Computed properties of LiMg7 (Im-3m)

This crystal was derived from Li (Im-3m) by replacing 87.5% of the Li by Mg in an ordered pattern.

Structure relaxed by PBEsol in the program VASP. Relaxed separately: the machine-learned potential PET-MAD-S 1.6 and PBE (Quantum ESPRESSO).

Computing times, on virtual CPUs of a shared server
Method | k-points | One run
PBEsol (VASP) | 7×7×7 | not given
PBE (Quantum ESPRESSO) | 7×7×7 | 2 min on 1 CPU
PET-MAD-S 1.6 | n/a | under 1 s on 1 CPU
One run is the wall time to compute the 8-atom cell from scratch, at fixed geometry with those k-points, plus any analysis of its bands, orbitals and charges, which differs between methods.

The density of states is a broadened average over interpolated bands, and can be 20% or more from the value at the Fermi level itself. PBEsol: This metal's shear constants change too much with the k-mesh or smearing to give.

Property | Method and value
Formation energy (eV/atom) | PBEsol gives 0.001, PET-MAD-S 1.6 gives −0.011, PBE gives 0.001
Volume per atom (Å³) | PBEsol gives 21.89, PET-MAD-S 1.6 gives 22.00, PBE gives 22.34
Bulk modulus (GPa) | PBEsol gives 35, PET-MAD-S 1.6 gives 35
Density of states within 0.4 eV of E_F (states/eV per atom) | PBEsol gives 0.38, PBE gives 0.39

It has no band gap in PBEsol.

A sample of this composition has been made, with a cell that fits P63/mmc (Becerra Correa, 2006).

At 0 K, PBEsol finds no imaginary vibration at the zone centre. Its PBEsol energy of mixing from Li and Mg in the Im-3m structure is −23 meV/atom.

{"space_group": "Im-3m (No. 229)", "abc_angstrom": [7.049, 7.049, 7.049], "angles": [90, 90, 90], "sites": [["Mg", "8c", 0.25, 0.25, 0.25], ["Mg", "6b", 0, 0, 0.5], ["Li", "2a", 0, 0, 0]]}